Trigonal Nb5CrC3N3 from first principles

This crystal was built from Nb5WC3N3 (P3m1; itself made from NbN by substitution) by replacing W by Cr.

How was it computed?
Structure relaxed by r2SCAN in the program VASP. Also run on that structure: the hybrid HSE06 (VASP). Relaxed separately: PBEsol (VASP) and the machine-learned potential PET-OMat-S.

Computing times, on virtual CPUs of a shared Intel Xeon server
Method | k-points | One run
r2SCAN (VASP) | 13×13×2 | 2.6 min on 6 CPUs
PBEsol (VASP) | 13×13×2 | 4.4 min on 2 CPUs
HSE06 (VASP) | 12×12×2 | 55 min on 16 CPUs
PET-OMat-S | n/a | under 1 s on 1 CPU
One run is the wall time to compute the 12-atom cell from scratch, at fixed geometry with those k-points, plus any analysis of its bands, orbitals and charges, which differs between methods. HSE06 (VASP) takes its exact exchange from every second k-point along each axis.

The properties listed below are for a state with no moment on Cr. The formation energy's elemental references include diamond-cubic C. HSE06 tends to make a metal's bands too wide and its moments too large, so a GGA is often nearer to measurement. The density of states is a broadened average over interpolated bands, and can be 20% or more from the value at the Fermi level itself.

What does the calculation predict?
Property | Method and value
Formation energy (eV/atom) | r2SCAN gives −0.689, PBEsol gives −0.708, PET-OMat-S gives −0.576
Volume per atom (Å³) | r2SCAN gives 10.71, PBEsol gives 10.48, PET-OMat-S gives 10.90
Bulk modulus (GPa) | PET-OMat-S gives 293
Density of states within 0.4 eV of E_F (states/eV per atom) | r2SCAN gives 0.44, HSE06 gives 0.31, PBEsol gives 0.45

It has no band gap in r2SCAN, and the states at the Fermi level are mainly Nb d. It has none in HSE06 either.

What is known of its stability?
At 0 K, PET-OMat-S finds no imaginary vibration in a supercell of 48 atoms.

Where are the atoms?
The crystal is trigonal (P3m1). Its primitive cell in extended XYZ format, in Å:
12
Lattice="1.48 0 2.5634 -2.9599 0 0 0 -16.9368 0" pbc="T T T"
C 0 -0.053 1.709
C 0 -5.853 1.709
C 0 -14.042 1.709
N 0 -2.925 1.709
N 0 -8.347 1.709
N 0 -11.157 1.709
Nb 0 -1.447 0
Nb 0 -4.346 0
Nb 0 -9.756 0
Nb 0 -12.652 0
Nb 0 -15.515 0
Cr 0 -7.06 0